Relaxed structures: Mg2Hg2ZnTe5

In Mg2Hg2ZnTe5, every Te atom was replaced by S or Se. Each began in the structure of Mg2Hg2ZnTe5, and the atoms and the lattice relaxed within its symmetry.

Mg2Hg2ZnTe5 (R3m), relaxed in HSE06 (VASP):
{"group": "R3m", "cell": {"a": 4.557, "c": 55.762}, "sites": [["Hg", "3a", 0, 0, 0.3987], ["Hg", "3a", 0, 0, 0.8007], ["Mg", "3a", 0, 0, 0.2025], ["Mg", "3a", 0, 0, 0.9981], ["Te", "3a", 0, 0, 0.1522], ["Te", "3a", 0, 0, 0.3477], ["Te", "3a", 0, 0, 0.5522], ["Te", "3a", 0, 0, 0.7501], ["Te", "3a", 0, 0, 0.9477], ["Zn", "3a", 0, 0, 0.6001]]}

Mg2Hg2ZnTe5 (R3m), relaxed in PBEsol (VASP):
{"group": "R3m", "cell": {"a": 4.528, "c": 55.421}, "sites": [["Hg", "3a", 0, 0, 0.1994], ["Hg", "3a", 0, 0, 0.6013], ["Mg", "3a", 0, 0, 0.0021], ["Mg", "3a", 0, 0, 0.7975], ["Te", "3a", 0, 0, 0.0526], ["Te", "3a", 0, 0, 0.2499], ["Te", "3a", 0, 0, 0.4474], ["Te", "3a", 0, 0, 0.6522], ["Te", "3a", 0, 0, 0.8479], ["Zn", "3a", 0, 0, 0.3998]]}

Mg2Hg2ZnTe5 (R3m), relaxed in r2SCAN (VASP):
{"group": "R3m", "cell": {"a": 4.556, "c": 55.778}, "sites": [["Hg", "3a", 0, 0, 0.3985], ["Hg", "3a", 0, 0, 0.8007], ["Mg", "3a", 0, 0, 0.2027], ["Mg", "3a", 0, 0, 0.9979], ["Te", "3a", 0, 0, 0.1525], ["Te", "3a", 0, 0, 0.3474], ["Te", "3a", 0, 0, 0.5524], ["Te", "3a", 0, 0, 0.7501], ["Te", "3a", 0, 0, 0.9476], ["Zn", "3a", 0, 0, 0.6002]]}

Mg2Hg2ZnS5 (R3m), relaxed in HSE06 (VASP):
{"group": "R3m", "cell": {"a": 4.045, "c": 49.582}, "sites": [["Hg", "3a", 0, 0, 0.1985], ["Hg", "3a", 0, 0, 0.603], ["Mg", "3a", 0, 0, 0.003], ["Mg", "3a", 0, 0, 0.7961], ["S", "3a", 0, 0, 0.0525], ["S", "3a", 0, 0, 0.2497], ["S", "3a", 0, 0, 0.4473], ["S", "3a", 0, 0, 0.6544], ["S", "3a", 0, 0, 0.8454], ["Zn", "3a", 0, 0, 0.4]]}

Mg2Hg2ZnS5 (R3m), relaxed in PBEsol (VASP):
{"group": "R3m", "cell": {"a": 4.022, "c": 49.301}, "sites": [["Hg", "3a", 0, 0, 0.3969], ["Hg", "3a", 0, 0, 0.8014], ["Mg", "3a", 0, 0, 0.2041], ["Mg", "3a", 0, 0, 0.9969], ["S", "3a", 0, 0, 0.1546], ["S", "3a", 0, 0, 0.3456], ["S", "3a", 0, 0, 0.553], ["S", "3a", 0, 0, 0.7503], ["S", "3a", 0, 0, 0.9472], ["Zn", "3a", 0, 0, 0.6001]]}

Mg2Hg2ZnSe5 (R3m), relaxed in HSE06 (VASP):
{"group": "R3m", "cell": {"a": 4.241, "c": 51.893}, "sites": [["Hg", "3a", 0, 0, 0.3975], ["Hg", "3a", 0, 0, 0.8013], ["Mg", "3a", 0, 0, 0.2036], ["Mg", "3a", 0, 0, 0.9973], ["Se", "3a", 0, 0, 0.1539], ["Se", "3a", 0, 0, 0.3461], ["Se", "3a", 0, 0, 0.5524], ["Se", "3a", 0, 0, 0.7502], ["Se", "3a", 0, 0, 0.9476], ["Zn", "3a", 0, 0, 0.6001]]}

Mg2Hg2ZnSe5 (R3m), relaxed in PBEsol (VASP):
{"group": "R3m", "cell": {"a": 4.22, "c": 51.619}, "sites": [["Hg", "3a", 0, 0, 0.3974], ["Hg", "3a", 0, 0, 0.8012], ["Mg", "3a", 0, 0, 0.2037], ["Mg", "3a", 0, 0, 0.9972], ["Se", "3a", 0, 0, 0.1538], ["Se", "3a", 0, 0, 0.3461], ["Se", "3a", 0, 0, 0.5528], ["Se", "3a", 0, 0, 0.7502], ["Se", "3a", 0, 0, 0.9472], ["Zn", "3a", 0, 0, 0.6002]]}

Mg2Hg2ZnSe5 (R3m), relaxed in r2SCAN (VASP):
{"group": "R3m", "cell": {"a": 4.232, "c": 51.939}, "sites": [["Hg", "3a", 0, 0, 0.1987], ["Hg", "3a", 0, 0, 0.6029], ["Mg", "3a", 0, 0, 0.0029], ["Mg", "3a", 0, 0, 0.7961], ["Se", "3a", 0, 0, 0.0526], ["Se", "3a", 0, 0, 0.2497], ["Se", "3a", 0, 0, 0.4473], ["Se", "3a", 0, 0, 0.6543], ["Se", "3a", 0, 0, 0.8456], ["Zn", "3a", 0, 0, 0.4]]}
